Relaxed structures: TiTaNbN3

The Nb and Ta atoms of TiTaNbN3 were arranged in different patterns on the sites that they share. All patterns used one cell of 12 atoms with 4 of these sites, and the atoms and the lattice relaxed.

TiTaNbN3 (C2), relaxed in r2SCAN (VASP):
{"group": "C2", "cell": {"a": 5.311, "b": 9.343, "c": 3.059, "beta": 125.12}, "sites": [["N", "2a", 0, 0.0091, 0], ["N", "2a", 0, 0.3402, 0], ["N", "2a", 0, 0.654, 0], ["Nb", "2b", 0, 0.8308, 0.5], ["Ta", "2b", 0, 0.1756, 0.5], ["Ti", "2b", 0, 0.4903, 0.5]]}

TiTaNbN3 (C2), relaxed in PBE (GPAW):
{"group": "C2", "cell": {"a": 5.328, "b": 9.327, "c": 3.07, "beta": 125.13}, "sites": [["N", "2a", 0, 0.0066, 0], ["N", "2a", 0, 0.339, 0], ["N", "2a", 0, 0.6569, 0], ["Nb", "2b", 0, 0.8321, 0.5], ["Ta", "2b", 0, 0.1729, 0.5], ["Ti", "2b", 0, 0.4925, 0.5]]}

TiTaNbN3 (C2), relaxed in LDA (SIESTA):
{"group": "C2", "cell": {"a": 5.259, "b": 9.192, "c": 3.028, "beta": 125.1}, "sites": [["N", "2a", 0, 0.0066, 0], ["N", "2a", 0, 0.3391, 0], ["N", "2a", 0, 0.6562, 0], ["Nb", "2b", 0, 0.8321, 0.5], ["Ta", "2b", 0, 0.1725, 0.5], ["Ti", "2b", 0, 0.4935, 0.5]]}

TiTaNbN3 (C2/c), relaxed in PBE (GPAW):
{"group": "C2/c", "cell": {"a": 5.359, "b": 9.258, "c": 5.328, "beta": 109.28}, "sites": [["N", "4d", 0.25, 0.25, 0.5], ["N", "8f", 0.2337, 0.0919, 0.9865], ["Nb", "4e", 0, 0.4248, 0.25], ["Ta", "4e", 0, 0.0811, 0.25], ["Ti", "4e", 0, 0.2667, 0.75]]}

TiTaNbN3 (C2/c), relaxed in LDA (SIESTA):
{"group": "C2/c", "cell": {"a": 5.286, "b": 9.135, "c": 5.259, "beta": 109.38}, "sites": [["N", "4d", 0.25, 0.25, 0.5], ["N", "8f", 0.2337, 0.0921, 0.9875], ["Nb", "4e", 0, 0.4239, 0.25], ["Ta", "4e", 0, 0.0813, 0.25], ["Ti", "4e", 0, 0.2649, 0.75]]}

TiTaNbN3 (C2/m), unstable to distortion according to a learned potential, relaxed in PBE (GPAW):
{"group": "C2/m", "cell": {"a": 5.342, "b": 9.292, "c": 5.334, "beta": 109.65}, "sites": [["N", "4i", 0.2433, 0, 0.2421], ["N", "8j", 0.2486, 0.1592, 0.7522], ["Nb", "4h", 0, 0.3325, 0.5], ["Ta", "4g", 0, 0.1725, 0], ["Ti", "2b", 0, 0.5, 0], ["Ti", "2c", 0, 0, 0.5]]}

TiTaNbN3 (C2/m), unstable to distortion according to a learned potential, relaxed in LDA (SIESTA):
{"group": "C2/m", "cell": {"a": 5.273, "b": 9.162, "c": 5.264, "beta": 109.65}, "sites": [["N", "4i", 0.2424, 0.5, 0.7412], ["N", "8j", 0.2486, 0.3412, 0.2533], ["Nb", "4g", 0, 0.1673, 0], ["Ta", "4h", 0, 0.3276, 0.5], ["Ti", "2b", 0, 0.5, 0], ["Ti", "2c", 0, 0, 0.5]]}
